Relaxed structures: In7GaN8

The amount of Pb in In7GaN8 was varied, by putting it in place of one In atom (site 5 of 7) in cells of 48 and 16 atoms. In each cell the atoms and the lattice relaxed.

In7GaN8 (P3m1), relaxed in PBEsol (Quantum ESPRESSO):
{"group": "P3m1", "cell": {"a": 3.496, "c": 22.697}, "sites": [["Ga", "1a", 0, 0, 0.1268], ["In", "1a", 0, 0, 0.3707], ["In", "1a", 0, 0, 0.6253], ["In", "1a", 0, 0, 0.8799], ["In", "1c", "2/3", "1/3", 0.0073], ["In", "1c", "2/3", "1/3", 0.2433], ["In", "1c", "2/3", "1/3", 0.498], ["In", "1c", "2/3", "1/3", 0.7526], ["N", "1a", 0, 0, 0.212], ["N", "1a", 0, 0, 0.4659], ["N", "1a", 0, 0, 0.7204], ["N", "1a", 0, 0, 0.975], ["N", "1c", "2/3", "1/3", 0.1034], ["N", "1c", "2/3", "1/3", 0.3386], ["N", "1c", "2/3", "1/3", 0.5932], ["N", "1c", "2/3", "1/3", 0.8477]]}

In7GaN8 (P3m1), relaxed in r2SCAN+D3(BJ) (GPAW):
{"group": "P3m1", "cell": {"a": 3.491, "c": 22.63}, "sites": [["Ga", "1a", 0, 0, 0.1268], ["In", "1a", 0, 0, 0.3708], ["In", "1a", 0, 0, 0.6251], ["In", "1a", 0, 0, 0.8795], ["In", "1c", "2/3", "1/3", 0.0068], ["In", "1c", "2/3", "1/3", 0.2436], ["In", "1c", "2/3", "1/3", 0.498], ["In", "1c", "2/3", "1/3", 0.7523], ["N", "1a", 0, 0, 0.2128], ["N", "1a", 0, 0, 0.4661], ["N", "1a", 0, 0, 0.7205], ["N", "1a", 0, 0, 0.9748], ["N", "1c", "2/3", "1/3", 0.103], ["N", "1c", "2/3", "1/3", 0.339], ["N", "1c", "2/3", "1/3", 0.5933], ["N", "1c", "2/3", "1/3", 0.8476]]}

Pb substituting for In (site 5 of 7) in In7GaN8 (P3m1), 4.76% Pb, relaxed in PBEsol (Quantum ESPRESSO):
{"group": "P31m", "cell": {"a": 6.07, "c": 22.781}, "sites": [["Ga", "3c", 0, 0.333, 0.8739], ["In", "1a", 0, 0, 0.2464], ["In", "1a", 0, 0, 0.7579], ["In", "1a", 0, 0, 0.9928], ["In", "2b", "1/3", "2/3", 0.2457], ["In", "2b", "1/3", "2/3", 0.5011], ["In", "2b", "1/3", "2/3", 0.7585], ["In", "2b", "1/3", "2/3", 0.9928], ["In", "3c", 0, 0.333, 0.1194], ["In", "3c", 0, 0.3345, 0.6319], ["In", "3c", 0, 0.3373, 0.3726], ["N", "1a", 0, 0, 0.1516], ["N", "1a", 0, 0, 0.4037], ["N", "1a", 0, 0, 0.6622], ["N", "1a", 0, 0, 0.8969], ["N", "2b", "1/3", "2/3", 0.1511], ["N", "2b", "1/3", "2/3", 0.4065], ["N", "2b", "1/3", "2/3", 0.6631], ["N", "2b", "1/3", "2/3", 0.8968], ["N", "3c", 0, 0.3329, 0.7888], ["N", "3c", 0, 0.3333, 0.0245], ["N", "3c", 0, 0.334, 0.2783], ["N", "3c", 0, 0.3409, 0.5358], ["Pb", "1a", 0, 0, 0.5017]]}

Pb substituting for In (site 5 of 7) in In7GaN8 (P3m1), 14.3% Pb, relaxed in PBEsol (Quantum ESPRESSO):
16
Lattice="3.5178 0 0 -1.7589 3.0465 0 0 0 23.0455" pbc="T T T"
In 1.759 1.015 0.162
N 1.759 1.015 2.349
Ga 0 0 2.866
N 0 0 4.805
In 1.759 1.015 5.488
N 1.759 1.015 7.663
In 0 0 8.362
N 0 0 10.554
Pb 1.759 1.015 11.523
N 1.759 1.015 13.85
In 0 0 14.581
N 0 0 16.736
In 1.759 1.015 17.456
N 1.759 1.015 19.615
In 0 0 20.331
N 0 0 22.493

Pb substituting for In (site 5 of 7) in In7GaN8 (P3m1), 14.3% Pb, relaxed in r2SCAN+D3(BJ) (GPAW):
16
Lattice="3.5099 0 0 -1.755 3.0397 0 0 0 23.0095" pbc="T T T"
In 1.755 1.013 0.152
N 1.755 1.013 2.333
Ga 0 0 2.86
N 0 0 4.813
In 1.755 1.013 5.484
N 1.755 1.013 7.655
In 0 0 8.352
N 0 0 10.536
Pb 1.755 1.013 11.502
N 1.755 1.013 13.838
In 0 0 14.56
N 0 0 16.713
In 1.755 1.013 17.427
N 1.755 1.013 19.583
In 0 0 20.293
N 0 0 22.453
